Relaxed structures: SnGeSi

Films of SnGeSi with (001) faces were cut to different thicknesses. Hydrogen caps every broken bond. Indices refer to the conventional cell of the ordered crystal (C2/m). The in-plane lattice was held at the bulk's, and all atoms relaxed.

SnGeSi (C2/m), relaxed in PBEsol (GPAW):
{"group": "C2/m", "cell": {"a": 13.791, "b": 4.118, "c": 5.892, "beta": 115.06}, "sites": [["Ge", "4i", 0.0724, 0.5, 0.7145], ["Si", "4i", 0.0707, 0, 0.9389], ["Sn", "4i", 0.2478, 0, 0.3425]]}

The (001) surface of SnGeSi (C2/m), 5.3 Å film, hydrogen-capped, relaxed in PBEsol (GPAW):
12
Lattice="7.1963 -0.0005 0 -1.1781 3.9461 0 0 0 18.9393" pbc="T T F"
H 1.922 1.334 6.538
H 1.16 3.884 6.538
H 5.172 1.544 6.688
Sn 1.173 2.499 7.54
Ge 5.896 1.76 8.061
Si 4.733 3.562 9.236
Si 2.521 2.901 9.704
Ge 2.536 0.757 10.878
Sn 0.063 0.019 11.399
H 3.26 0.973 12.252
H 6.51 1.184 12.401
H 6.094 2.579 12.401

The (001) surface of SnGeSi (C2/m), 10.7 Å film, hydrogen-capped, relaxed in PBEsol (GPAW):
18
Lattice="7.1963 -0.0005 0 -1.1781 3.9461 0 0 0 24.276" pbc="T T F"
H 1.973 1.346 6.634
H 5.221 1.559 6.589
H 1.21 3.902 6.634
Sn 1.173 2.499 7.618
Ge 5.872 1.753 8.002
Si 4.711 3.555 9.171
Si 2.534 2.905 9.786
Ge 2.571 0.768 10.995
Sn 0.063 0.019 11.312
Sn 5.978 1.785 12.964
Ge 3.47 1.036 13.281
Si 2.329 2.844 14.49
Si 0.152 2.194 15.105
Ge 0.169 0.05 16.274
Sn 3.69 3.25 16.658
H 4.068 0.458 17.642
H 3.653 1.848 17.642
H 0.82 0.245 17.687

The (001) surface of SnGeSi (C2/m), 16.0 Å film, hydrogen-capped, relaxed in PBEsol (GPAW):
24
Lattice="7.1963 -0.0005 0 -1.1781 3.9461 0 0 0 29.6128" pbc="T T F"
H 1.965 1.341 6.619
H 5.212 1.556 6.613
H 1.2 3.902 6.619
Sn 1.175 2.5 7.605
Ge 5.878 1.755 8.019
Si 4.714 3.556 9.188
Si 2.53 2.904 9.775
Ge 2.568 0.767 10.979
Sn 0.065 0.019 11.336
Sn 5.976 1.784 13.006
Ge 3.46 1.033 13.265
Si 2.312 2.839 14.461
Si 0.16 2.197 15.152
Ge 0.19 0.057 16.348
Sn 3.692 3.251 16.607
Sn 3.585 1.07 18.277
Ge 1.082 0.323 18.634
Si -0.059 2.131 19.838
Si 4.954 1.479 20.424
Ge 3.79 3.28 21.594
Sn 1.297 2.536 22.008
H 1.271 1.134 22.994
H 4.456 3.479 23
H 0.507 3.695 22.994
